Relaxed structures: AgSbTe2

Films of AgSbTe2 with (110) faces were cut to different thicknesses. Each has the bulk's composition, and bare surfaces. Indices refer to the conventional cell of the ordered crystal (I41/amd). On the cubic axes of the simpler crystal in which Sb and Te aren't told apart, (110) is of the type {100}. The in-plane lattice was held at the bulk's, and all atoms relaxed.

AgSbTe2 (Fd-3m), relaxed in r2SCAN:
{"group": "Fd-3m", "origin": 2, "cell": {"a": 12.193}, "sites": [["Ag", "16c", 0, 0, 0], ["Sb", "16d", 0, 0, 0.5], ["Te", "32e", 0.0034, 0.0034, 0.2466]]}

AgSbTe2 (Fd-3m), relaxed in PBEsol:
{"group": "Fd-3m", "origin": 2, "cell": {"a": 12.0}, "sites": [["Ag", "16c", 0, 0, 0], ["Sb", "16d", 0, 0, 0.5], ["Te", "32e", 0.0054, 0.0054, 0.2446]]}

The (110) surface of AgSbTe2 (Fd-3m), 6.0 Å film, relaxed in r2SCAN:
16
Lattice="8.6216 0.0412 0 -0.0411 8.6216 0 0 0 16.1421" pbc="T T F"
Te 2.148 0.01 6.051
Te 6.473 0.031 6.051
Sb -0.01 2.097 6.554
Sb -0.031 6.524 6.554
Te 2.348 4.322 6.808
Te 6.232 4.341 6.808
Ag 4.302 1.777 7.283
Ag 4.278 6.885 7.283
Ag 2.554 0.012 8.859
Ag 6.068 0.029 8.859
Te -0.009 1.942 9.334
Te -0.032 6.68 9.334
Sb 2.193 4.321 9.588
Sb 6.387 4.341 9.588
Te 4.3 2.183 10.091
Te 4.28 6.48 10.091

The (110) surface of AgSbTe2 (Fd-3m), 6.0 Å film, relaxed in PBEsol:
16
Lattice="8.4847 0.0401 0 -0.0408 8.4847 0 0 0 16.1421" pbc="T T F"
Te 2.17 0.01 6.068
Te 6.315 0.03 6.068
Sb -0.01 2.066 6.574
Sb -0.031 6.419 6.574
Te 2.34 4.254 6.795
Te 6.103 4.271 6.795
Ag 4.234 1.779 7.293
Ag 4.21 6.746 7.293
Ag 2.484 0.011 8.849
Ag 6.001 0.029 8.849
Te -0.01 1.881 9.347
Te -0.031 6.603 9.347
Sb 2.156 4.253 9.568
Sb 6.288 4.272 9.568
Te 4.232 2.092 10.074
Te 4.211 6.432 10.074

The (110) surface of AgSbTe2 (Fd-3m), 9.0 Å film, relaxed in r2SCAN:
24
Lattice="8.6216 0.0412 0 -0.0411 8.6216 0 0 0 19.1452" pbc="T T F"
Te 2.279 4.321 6.523
Te 6.302 4.342 6.523
Sb -0.007 2.131 6.553
Sb 8.587 6.532 6.553
Te 2.255 0.012 6.742
Ag 4.299 2.189 6.699
Ag 4.281 6.474 6.699
Te 6.325 8.65 6.742
Te -0.01 2.122 9.39
Te -0.031 6.5 9.39
Ag 2.155 0.01 9.573
Ag 6.466 0.031 9.573
Sb 2.135 4.321 9.573
Sb 6.446 4.342 9.573
Te 4.301 2.143 9.755
Te 4.28 6.52 9.755
Te 6.566 0.033 12.403
Ag 8.61 2.209 12.446
Ag -0.03 6.453 12.446
Te 2.014 8.63 12.403
Sb 4.304 2.152 12.592
Te 1.991 4.321 12.622
Te 6.589 4.342 12.622
Sb 4.276 6.511 12.592

The (110) surface of AgSbTe2 (Fd-3m), 9.0 Å film, relaxed in PBEsol:
24
Lattice="8.4847 0.0401 0 -0.0408 8.4847 0 0 0 19.1452" pbc="T T F"
Sb -0.009 2.111 6.565
Te 2.265 4.253 6.559
Te 6.178 4.272 6.559
Sb 8.453 6.414 6.565
Te 2.278 0.011 6.811
Te 6.206 0.029 6.811
Ag 4.232 2.159 6.756
Ag 4.212 6.365 6.756
Te -0.01 2.045 9.408
Te -0.031 6.439 9.408
Ag 2.121 0.01 9.573
Ag 6.363 0.03 9.573
Sb 2.101 4.252 9.573
Sb 6.343 4.272 9.573
Te 4.232 2.065 9.737
Te 4.211 6.459 9.737
Te 1.964 0.009 12.335
Te 6.521 0.032 12.335
Ag -0.01 2.139 12.389
Ag -0.031 6.345 12.389
Sb 4.233 2.131 12.581
Te 1.936 4.252 12.586
Te 6.508 4.273 12.586
Sb 4.21 6.394 12.581

The (110) surface of AgSbTe2 (Fd-3m), 12.0 Å film, relaxed in r2SCAN:
32
Lattice="8.6216 0.0412 0 -0.0411 8.6216 0 0 0 22.1484" pbc="T T F"
Te 2.118 0.01 5.713
Te 6.504 0.031 5.713
Sb -0.01 2.108 6.175
Sb -0.031 6.514 6.175
Te 2.353 4.322 6.259
Te 6.228 4.34 6.259
Ag 4.3 2.115 6.75
Ag 4.281 6.548 6.75
Ag 2.861 0.013 8.341
Ag 5.76 0.028 8.341
Te -0.009 2.04 8.988
Te -0.032 6.581 8.988
Sb 2.117 4.321 9.148
Sb 6.464 4.342 9.148
Te 4.301 2.151 9.68
Te 4.28 6.512 9.68
Te 2.11 4.321 12.468
Te 6.47 4.342 12.468
Sb 4.301 2.158 13
Sb 4.28 6.505 13
Te 2.04 0.01 13.16
Te 6.581 0.031 13.16
Ag -0.014 2.861 13.807
Ag -0.027 5.76 13.807
Ag 2.074 4.32 15.399
Ag 6.507 4.343 15.399
Te 4.3 2.394 15.89
Te 4.281 6.269 15.89
Sb 2.108 0.01 15.974
Sb 6.514 0.031 15.974
Te -0.01 2.118 16.435
Te -0.031 6.504 16.435

The (110) surface of AgSbTe2 (Fd-3m), 12.0 Å film, relaxed in PBEsol:
32
Lattice="8.4847 0.0401 0 -0.0408 8.4847 0 0 0 22.1484" pbc="T T F"
Te 2.146 0.011 5.823
Te 6.297 8.513 5.823
Sb -0.009 2.107 6.313
Te 2.337 4.253 6.339
Te 6.107 4.272 6.339
Sb -0.031 6.378 6.313
Ag 4.231 2.023 6.807
Ag 4.213 6.501 6.807
Ag 5.731 0.029 8.454
Ag 2.713 8.496 8.454
Te -0.01 1.966 9.128
Te -0.031 6.518 9.128
Sb 2.066 4.253 9.253
Sb 6.378 4.272 9.253
Te 4.232 2.093 9.732
Te 4.212 6.432 9.732
Te 2.052 4.252 12.416
Te 6.392 4.273 12.416
Sb 4.233 2.106 12.896
Sb 4.211 6.419 12.896
Te 1.966 0.009 13.02
Te 6.518 0.031 13.02
Ag 8.47 2.794 13.694
Ag -0.026 5.731 13.694
Ag 1.983 4.25 15.341
Ag 6.461 4.274 15.341
Sb 2.107 0.011 15.836
Sb 6.378 0.029 15.836
Te 4.23 2.377 15.809
Te 4.213 6.148 15.809
Te -0.009 2.146 16.326
Te 8.453 6.378 16.326

The (110) surface of AgSbTe2 (Fd-3m), 15.0 Å film, relaxed in r2SCAN:
40
Lattice="8.6216 0.0412 0 -0.0411 8.6216 0 0 0 25.1515" pbc="T T F"
Sb -0.01 2.058 6.512
Te 2.266 4.321 6.471
Te 6.315 4.341 6.471
Sb -0.031 6.563 6.512
Te 2.227 0.012 6.6
Ag 4.301 2.189 6.607
Ag 4.279 6.474 6.607
Te 6.353 8.651 6.6
Te -0.01 2.097 9.362
Sb 2.189 4.322 9.406
Sb 6.391 4.341 9.406
Te -0.031 6.525 9.362
Ag 2.178 0.01 9.511
Ag 6.444 0.031 9.511
Te 4.301 2.134 9.543
Te 4.28 6.529 9.543
Te 2.054 0.01 12.458
Te 6.568 0.031 12.458
Ag -0.01 2.155 12.576
Sb 4.301 2.176 12.576
Ag -0.031 6.466 12.576
Sb 4.28 6.487 12.576
Te 2.033 4.321 12.694
Te 6.547 4.342 12.694
Te 4.3 2.218 15.608
Ag 2.157 4.321 15.641
Ag 6.423 4.342 15.641
Te 4.28 6.445 15.608
Sb 2.21 0.011 15.745
Sb 6.412 0.03 15.745
Te -0.011 2.214 15.79
Te -0.03 6.408 15.79
Ag 4.3 2.163 18.544
Ag 4.281 6.499 18.544
Sb -0.011 2.252 18.64
Te 2.207 4.322 18.551
Te 6.374 4.34 18.551
Sb -0.03 6.369 18.64
Te 2.286 0.011 18.681
Te 6.335 0.031 18.681

The (110) surface of AgSbTe2 (Fd-3m), 15.0 Å film, relaxed in PBEsol:
40
Lattice="8.4847 0.0401 0 -0.0408 8.4847 0 0 0 25.1515" pbc="T T F"
Sb -0.01 2.059 6.639
Te 2.238 4.253 6.586
Te 6.206 4.272 6.586
Sb -0.031 6.426 6.639
Ag 4.233 2.155 6.714
Ag 4.211 6.37 6.714
Te 2.246 0.011 6.751
Te 6.239 0.029 6.751
Te -0.01 2.023 9.527
Sb 2.127 4.253 9.542
Sb 6.317 4.272 9.542
Te -0.031 6.462 9.527
Ag 2.15 0.01 9.574
Ag 6.335 0.03 9.574
Te 4.232 2.071 9.59
Te 4.212 6.454 9.59
Te 1.971 0.009 12.447
Te 6.513 0.031 12.447
Ag -0.01 2.121 12.576
Sb 4.232 2.141 12.576
Ag -0.031 6.363 12.576
Sb 4.212 6.384 12.576
Te 1.951 4.252 12.705
Te 6.493 4.273 12.705
Sb 2.148 0.01 15.61
Sb 6.337 0.03 15.61
Te -0.011 2.22 15.624
Te 4.232 2.212 15.562
Ag 2.129 4.252 15.578
Ag 6.315 4.273 15.578
Te -0.03 6.265 15.624
Te 4.212 6.313 15.562
Ag 4.232 2.127 18.437
Te 2.226 4.253 18.401
Te 6.218 4.271 18.401
Ag 4.212 6.397 18.437
Sb -0.011 2.183 18.512
Sb -0.03 6.301 18.512
Te 2.258 0.011 18.565
Te 6.226 0.03 18.565
